Relaxed structures: GdNi2P2

A uniaxial stress strained GdNi2P2 along [100]. Positive strain is tensile. The atoms and the rest of the lattice relaxed, so that the only stress is the imposed one.

GdNi2P2 (I4/mmm), spin-polarized, relaxed in PBEsol (VASP):
{"group": "I4/mmm", "cell": {"a": 3.849, "c": 9.321}, "sites": [["Gd", "2a", 0, 0, 0], ["Ni", "4d", 0, 0.5, 0.25], ["P", "4e", 0, 0, 0.3759]]}

GdNi2P2 (I4/mmm), -1.6% uniaxial strain along [100], spin-polarized, relaxed in PBEsol (VASP):
{"group": "Immm", "cell": {"a": 3.787, "b": 3.855, "c": 9.382}, "sites": [["Gd", "2a", 0, 0, 0], ["Ni", "4j", 0, 0.5, 0.2507], ["P", "4i", 0, 0, 0.3766]]}

GdNi2P2 (I4/mmm), -0.8% uniaxial strain along [100], spin-polarized, relaxed in PBEsol (VASP):
{"group": "Immm", "cell": {"a": 3.818, "b": 3.852, "c": 9.35}, "sites": [["Gd", "2a", 0, 0, 0], ["Ni", "4j", 0, 0.5, 0.2503], ["P", "4i", 0, 0, 0.3763]]}

GdNi2P2 (I4/mmm), +0.8% uniaxial strain along [100], spin-polarized, relaxed in PBEsol (VASP):
{"group": "Immm", "cell": {"a": 3.846, "b": 3.88, "c": 9.293}, "sites": [["Gd", "2a", 0, 0, 0], ["Ni", "4j", 0, 0.5, 0.2503], ["P", "4i", 0, 0, 0.3756]]}

GdNi2P2 (I4/mmm), +1.6% uniaxial strain along [100], spin-polarized, relaxed in PBEsol (VASP):
{"group": "Immm", "cell": {"a": 3.843, "b": 3.911, "c": 9.265}, "sites": [["Gd", "2a", 0, 0, 0], ["Ni", "4j", 0, 0.5, 0.2506], ["P", "4i", 0, 0, 0.3753]]}

GdNi2P2 (I4/mmm), +1.6% uniaxial strain along [100], other dimensions held, spin-polarized, relaxed in PBEsol (VASP):
{"group": "Immm", "cell": {"a": 3.849, "b": 3.911, "c": 9.321}, "sites": [["Gd", "2a", 0, 0, 0], ["Ni", "4j", 0, 0.5, 0.2505], ["P", "4i", 0, 0, 0.3753]]}
